Relaxed structures: Li2YO6I

In Li2YO6I at 8 GPa, every Y atom was replaced by Sc, La or Lu. Each began in the structure of Li2YO6I, and the atoms and the lattice relaxed at 8 GPa within its symmetry.

Li2YO6I (R-3), at 8 GPa, relaxed in revTPSS (VASP):
{"group": "R-3", "cell": {"a": 5.033, "c": 14.968}, "sites": [["I", "3b", 0, 0, 0.5], ["Li", "6c", 0, 0, 0.1953], ["O", "18f", 0.0123, 0.3121, 0.5711], ["Y", "3a", 0, 0, 0]]}

Li2YO6I (R-3), at 8 GPa, relaxed in vdW-DF-C09 (SIESTA):
{"group": "R-3", "cell": {"a": 5.077, "c": 14.914}, "sites": [["I", "3b", 0, 0, 0.5], ["Li", "6c", 0, 0, 0.196], ["O", "18f", 0.009, 0.6918, 0.573], ["Y", "3a", 0, 0, 0]]}

Li2ScO6I (R-3), at 8 GPa, relaxed in r2SCAN (our DFT code):
{"group": "R-3", "cell": {"a": 5.014, "c": 13.781}, "sites": [["I", "3b", 0, 0, 0.5], ["Li", "6c", 0, 0, 0.2084], ["O", "18f", 0.0145, 0.3747, 0.2426], ["Sc", "3a", 0, 0, 0]]}

Li2ScO6I (R-3), at 8 GPa, relaxed in PBEsol (our DFT code):
{"group": "R-3", "cell": {"a": 5.019, "c": 13.737}, "sites": [["I", "3b", 0, 0, 0.5], ["Li", "6c", 0, 0, 0.2085], ["O", "18f", 0.0127, 0.6394, 0.2432], ["Sc", "3a", 0, 0, 0]]}

Li2ScO6I (R-3), at 8 GPa, relaxed in revTPSS (VASP):
{"group": "R-3", "cell": {"a": 5.021, "c": 13.903}, "sites": [["I", "3b", 0, 0, 0.5], ["Li", "6c", 0, 0, 0.2038], ["O", "18f", 0.0135, 0.6418, 0.2423], ["Sc", "3a", 0, 0, 0]]}

Li2ScO6I (R-3), at 8 GPa, relaxed in vdW-DF-C09 (SIESTA):
{"group": "R-3", "cell": {"a": 5.072, "c": 13.761}, "sites": [["I", "3b", 0, 0, 0.5], ["Li", "6c", 0, 0, 0.2065], ["O", "18f", 0.0078, 0.3634, 0.2447], ["Sc", "3a", 0, 0, 0]]}

Li2LaO6I (R-3), at 8 GPa, relaxed in r2SCAN (our DFT code):
{"group": "R-3", "cell": {"a": 5.039, "c": 16.017}, "sites": [["I", "3b", 0, 0, 0.5], ["La", "3a", 0, 0, 0], ["Li", "6c", 0, 0, 0.1899], ["O", "18f", 0.0002, 0.697, 0.5665]]}

Li2LaO6I (R-3), at 8 GPa, relaxed in PBEsol (our DFT code):
{"group": "R-3", "cell": {"a": 5.035, "c": 15.943}, "sites": [["I", "3b", 0, 0, 0.5], ["La", "3a", 0, 0, 0], ["Li", "6c", 0, 0, 0.1897], ["O", "18f", 0.002, 0.3061, 0.5672]]}

Li2LaO6I (R-3), at 8 GPa, relaxed in revTPSS (VASP):
{"group": "R-3", "cell": {"a": 5.035, "c": 16.092}, "sites": [["I", "3b", 0, 0, 0.5], ["La", "3a", 0, 0, 0], ["Li", "6c", 0, 0, 0.1875], ["O", "18f", 0.0016, 0.3062, 0.5667]]}

Li2LaO6I (R-3), at 8 GPa, relaxed in vdW-DF-C09 (SIESTA):
{"group": "R-3", "cell": {"a": 5.07, "c": 16.087}, "sites": [["I", "3b", 0, 0, 0.5], ["La", "3a", 0, 0, 0], ["Li", "6c", 0, 0, 0.1878], ["O", "18f", 0.0023, 0.3136, 0.4316]]}

Li2LuO6I (R-3), at 8 GPa, relaxed in r2SCAN (our DFT code):
{"group": "R-3", "cell": {"a": 5.031, "c": 14.499}, "sites": [["I", "3b", 0, 0, 0.5], ["Li", "6c", 0, 0, 0.2014], ["Lu", "3a", 0, 0, 0], ["O", "18f", 0.0163, 0.3124, 0.5727]]}

Li2LuO6I (R-3), at 8 GPa, relaxed in PBEsol (our DFT code):
{"group": "R-3", "cell": {"a": 5.034, "c": 14.474}, "sites": [["I", "3b", 0, 0, 0.5], ["Li", "6c", 0, 0, 0.201], ["Lu", "3a", 0, 0, 0], ["O", "18f", 0.0167, 0.7024, 0.5732]]}

Li2LuO6I (R-3), at 8 GPa, relaxed in revTPSS (VASP):
{"group": "R-3", "cell": {"a": 4.981, "c": 14.478}, "sites": [["I", "3b", 0, 0, 0.5], ["Li", "6c", 0, 0, 0.1954], ["Lu", "3a", 0, 0, 0], ["O", "18f", 0.0119, 0.3143, 0.573]]}

Li2LuO6I (R-3), at 8 GPa, relaxed in vdW-DF-C09 (SIESTA):
{"group": "R-3", "cell": {"a": 5.08, "c": 14.524}, "sites": [["I", "3b", 0, 0, 0.5], ["Li", "6c", 0, 0, 0.1992], ["Lu", "3a", 0, 0, 0], ["O", "18f", 0.0123, 0.6928, 0.5746]]}
